Hf2ZrWO8 (P-4m2)

This crystal was derived from Hf3TiO8 (P-4m2; itself made from HfO2 by substitution) by replacing Ti by W, then replacing 33.3% of the Hf by Zr in an ordered pattern.

The geometry is from PBEsol (our DFT code, 420 eV cutoff) under symmetry constraints. Values from the machine-learned potential PET-OMat-S and LDA (VASP) follow a separate relaxation.

Computing times, on virtual CPUs of a shared Intel Xeon (Granite Rapids) server
Method | k-points | One run
PBEsol (our DFT code) | 9×9×3 | 2 min on 1 CPU
LDA (VASP) | 9×9×3 | not given
r2SCAN+D3(BJ) (our DFT code) | 9×9×3 | 76 s on 1 CPU
PET-OMat-S | n/a | under 1 s on 1 CPU
One run is the wall time to compute the 12-atom cell from scratch, at fixed geometry with those k-points, plus any analysis of its bands, orbitals and charges, which differs between methods.

The density of states is a broadened average over interpolated bands, and can be 20% or more from the value at the Fermi level itself.

The crystal is tetragonal (P-4m2). Its primitive cell in fractional coordinates:
a, b, c = 3.559, 3.559, 10.049 Å; α, β, γ = 90°, 90°, 90°
O 0 0.5 0.1089
O 0.5 0 0.1476
O 0.5 0 0.8911
O 0 0.5 0.8524
O 0 0.5 0.6006
O 0.5 0 0.6342
O 0.5 0 0.3994
O 0 0.5 0.3658
W 0.5 0.5 0.5
Zr 0.5 0.5 0
Hf 0 0 0.7449
Hf 0 0 0.2551

At 0 K, PET-OMat-S finds no imaginary vibration in a supercell of 48 atoms.

Property | Method and value
Formation energy (eV/atom) | PBEsol gives −2.979
Volume per atom (Å³) | PBEsol gives 10.61, PET-OMat-S gives 11.08, LDA gives 10.27
Bulk modulus (GPa) | PET-OMat-S gives 186
Density of states within 0.4 eV of E_F (states/eV per atom) | PBEsol gives 0.31, LDA gives 0.32

It has no band gap in PBEsol, and the states at the Fermi level are mainly W d.